Ba2RuRhSn2 (P-4m2)

Ba2RuRhSn2 was built from Ba2RuRhGe2 (P-4m2) by replacing Ge by Sn.

How was it computed?
The geometry is from PBEsol (our DFT code, 420 eV cutoff) under symmetry constraints. Values from the hybrid HSE06 (our DFT code) and the machine-learned potential PET-MAD-S 1.6 follow a separate relaxation.

Computing times, on virtual CPUs of a shared AMD EPYC server
Method | k-points | One run
PBEsol (our DFT code) | 8×8×4 | 50 s on 1 CPU
r2SCAN (VASP) | 8×8×4 | not given
HSE06 (our DFT code) | 7×7×3 | 54 s on 4 CPUs
PET-MAD-S 1.6 | n/a | under 1 s on 1 CPU
One run is the wall time to compute the 6-atom cell from scratch, at fixed geometry with those k-points, plus any analysis of its bands, orbitals and charges, which differs between methods.

HSE06 tends to make a metal's bands too wide and its moments too large, so a GGA is often nearer to measurement. The density of states is a broadened average over interpolated bands, and can be 20% or more from the value at the Fermi level itself.

Where are the atoms?
The crystal is tetragonal (P-4m2). Its primitive cell in JSON:
{"lattice_angstrom": [[4.5932, 0.0, 0.0], [0.0, 0.0, -4.5932], [0.0, 7.9149, 0.0]], "species": ["Sn", "Sn", "Ru", "Rh", "Ba", "Ba"], "fractional": [[0.0, 0.5, 0.8319], [0.5, 0.0, 0.1681], [0.0, 0.0, 0.0], [0.5, 0.5, 0.0], [0.0, 0.5, 0.311], [0.5, 0.0, 0.689]]}

What does the calculation predict?
Formation energy (eV/atom): PBEsol gives −0.464, HSE06 gives −0.562, PET-MAD-S 1.6 gives −0.534
Volume per atom (Å³): PBEsol gives 27.83, HSE06 gives 29.04, PET-MAD-S 1.6 gives 28.73
Bulk modulus (GPa): PBEsol gives 39, HSE06 gives 35, PET-MAD-S 1.6 gives 38
Density of states at E_F (states/eV per atom): PBEsol gives 0.70, HSE06 gives 0.56

It has no band gap in PBEsol. It has none in HSE06 either. r2SCAN in our DFT code has no result, as it relaxes the parent to another structure.

What is known of its stability?
At 0 K, PBEsol finds no imaginary vibration at the zone centre.